Orthorhombic CdNiVO4 from first principles

The starting structure is that of CuCdVO4 (Cmcm), with Cu replaced by Ni.

VASP relaxed the atoms and the lattice in PBE+U, with PBE PAW potentials (O, V_pv, Ni_pv, Cd), a 520 eV cutoff, Gaussian smearing of 0.05 eV, U = 3.25 eV on V d, U = 6.2 eV on Ni d and 5×5×4 k-points along the computed cell's own vectors. r2SCAN was run once at that geometry, with no U, from the same starting spins. The spins are collinear and spin–orbit coupling is left out, so no moment has an orbital part. An atom's moment is the part within a sphere round it, so the atoms' moments needn't add up to the cell's. In a test, such moments on V to Ni lay typically 0.2 to 0.4 μB from measured ordered moments. In a test, a search of spin orders like the one below ended with antiparallel spins for three in four known antiferromagnets, and with parallel ones for seven in eight ferromagnets.

Computing times, on virtual CPUs of a shared server
Method | k-points | Work | Runs | Total CPU time
PBE+U (VASP) | 5×5×4 | 1 cell of 14 atoms, relaxed | 27 | 35 h
r2SCAN (VASP) | 5×5×4 | 1 cell of 14 atoms, fixed geometry | 1 | 26 min
A total includes any relaxation, mostly from another method's geometry, and further runs for band edges, spin states, other properties or references, whose cells and meshes can differ.

The PBE+U formation energy is against the pure elements, each relaxed by the same method but with no U on V or Ni. It includes the fitted corrections of Wang et al. (2021) that the Materials Project uses: −0.687 eV for each O, −1.700 eV for each V and −2.541 eV for each Ni. In a test on known compounds, such values lay typically 0.05 eV per atom from measured enthalpies, and over 0.18 in one case of ten. It doesn't show whether the crystal is stable against other compounds.

The crystal is orthorhombic (Cmcm). Its 14-atom cell in extended XYZ format, in Å:
14
Lattice="3.0028 -4.6009 0 3.0028 4.6009 0 0 0 6.6735" pbc="T T T"
O 3.003 2.235 0.123
O 3.003 -2.235 3.46
O 3.003 -2.235 6.55
O 3.003 2.235 3.214
O 1.641 0.046 1.668
O 4.364 -0.046 5.005
O 4.364 0.046 1.668
O 1.641 -0.046 5.005
V 3.003 1.355 1.668
V 3.003 -1.355 5.005
Ni 3.003 -1.447 1.668
Ni 3.003 1.447 5.005
Cd 0 0 0
Cd 0 0 3.337

Spin moments in μB, in the same order of atoms:
PBE+U: 0.06 0.06 0.06 0.06 0.05 0.05 0.05 0.05 −1.00 −1.00 1.75 1.75 0.00 0.00
r2SCAN: 0.08 0.08 0.08 0.08 0.08 0.08 0.08 0.08 −0.89 −0.89 1.53 1.53 0.00 0.00

Property | Method and value
Net spin moment of the 14-atom cell | PBE+U gives 2.00 μB, r2SCAN gives 2.00 μB
Formation energy | PBE+U gives −1.715 eV/atom
Volume | PBE+U gives 13.17 Å³ per atom

In PBE+U the state given has antiparallel spins that don't cancel, and a gap at the computed k-points. Its spins started with sizes of 3 μB on V and 1 μB on Ni. The crystal was first relaxed from a start with parallel spins, and two other patterns of signs were then tried at that geometry. The lower lay 29 meV per atom of Ni or V below the first state, so it was relaxed in its turn and is the one given. The first had parallel spins, with a net moment of 6.00 μB for this cell. An order that wasn't tried may lie lower. The relaxation kept the symmetry of the atoms and their starting spins. Any distortions of under 0.02 Å were then averaged out.